Computed properties of Al6N3AsP2 (P31m)

Al6N3AsP2 was built from B2NP (P3m1; itself made from BN by substitution) by replacing B by Al, then replacing 33.3% of the P by As in an ordered pattern.

GPAW relaxed the cell in PBEsol, with GPAW's PBE PAW data sets, plane waves to 850 eV, Gaussian smearing of 0.1 eV. A copy was also relaxed with the machine-learned potential PET-OMAD-S.

Computing times, on virtual CPUs of a shared server
Method | k-points | Work | Runs | Total CPU time
PBEsol (GPAW) | 6×6×6 | 4 cells of 12 atoms, relaxed | 22 | 3.2 h
PET-OMAD-S | n/a | 4 cells of 12 atoms, relaxed, some with phonons and elastic constants | 72 | 1.8 min
This crystal was computed as one of a series. A total includes any relaxation, mostly from another method's geometry, and further runs for band edges, spin states, other properties or references, whose cells and meshes can differ.

The formation energy's elemental references include orthorhombic P.

Trigonal, P31m (No. 157), with a = 6.035 Å, c = 5.827 Å
Al 3c (0, 0.3420, 0.950), 1a (0, 0, 0.553), 2b (1/3, 2/3, 0.539)
N 3c (0, 0.3366, 0.623)
As 1a (0, 0, 0.135)
P 2b (1/3, 2/3, 0.132)

Method | Formation energy (eV/atom) | Volume per atom (Å³) | Bulk modulus (GPa)
PBEsol | −0.622 | 15.32 | n/a
PET-OMAD-S | −0.643 | 15.29 | 112

It has no band gap in PBEsol.

At 0 K, PET-OMAD-S finds no imaginary vibration at the zone centre.